Relaxed structures: TaWMoP3

Biaxial strain was applied to TaWMoP3 in the (100) plane. Positive strain is tensile. Indices refer to the conventional cell of the ordered crystal (Cm). The atoms and the rest of the lattice relaxed, so that the only stress is the imposed one.

TaWMoP3 (Cm), -1% biaxial strain in the (100) plane, relaxed in PBE (VASP):
{"group": "Cm", "cell": {"a": 8.655, "b": 3.235, "c": 6.468, "beta": 100.92}, "sites": [["Mo", "2a", 0.001, 0, 0], ["P", "2a", 0.1108, 0.5, 0.2748], ["P", "2a", 0.2804, 0, 0.9488], ["P", "2a", 0.4419, 0.5, 0.6101], ["Ta", "2a", 0.1668, 0.5, 0.6664], ["W", "2a", 0.3324, 0, 0.3332]]}

TaWMoP3 (Cm), -2% biaxial strain in the (100) plane, relaxed in PBE (VASP):
{"group": "Cm", "cell": {"a": 8.692, "b": 3.202, "c": 6.403, "beta": 100.39}, "sites": [["Mo", "2a", 0.0007, 0, 0], ["P", "2a", 0.1109, 0.5, 0.2747], ["P", "2a", 0.2804, 0, 0.9486], ["P", "2a", 0.4419, 0.5, 0.6105], ["Ta", "2a", 0.1668, 0.5, 0.6664], ["W", "2a", 0.3326, 0, 0.3332]]}

TaWMoP3 (Cm), -3% biaxial strain in the (100) plane, relaxed in PBE (VASP):
{"group": "Cm", "cell": {"a": 8.73, "b": 3.169, "c": 6.338, "beta": 99.81}, "sites": [["Mo", "2a", 0.0005, 0, 0.0001], ["P", "2a", 0.1111, 0.5, 0.2745], ["P", "2a", 0.2804, 0, 0.9485], ["P", "2a", 0.4419, 0.5, 0.6108], ["Ta", "2a", 0.1667, 0.5, 0.6664], ["W", "2a", 0.3328, 0, 0.3331]]}

TaWMoP3 (Cm), -3% biaxial strain in the (100) plane, other dimensions held, relaxed in PBE (VASP):
{"group": "Cm", "cell": {"a": 8.611, "b": 3.169, "c": 6.337, "beta": 101.11}, "sites": [["Mo", "2a", 0.001, 0, 0.9995], ["P", "2a", 0.1105, 0.5, 0.2745], ["P", "2a", 0.2806, 0, 0.9488], ["P", "2a", 0.4419, 0.5, 0.611], ["Ta", "2a", 0.1668, 0.5, 0.6662], ["W", "2a", 0.3325, 0, 0.3333]]}
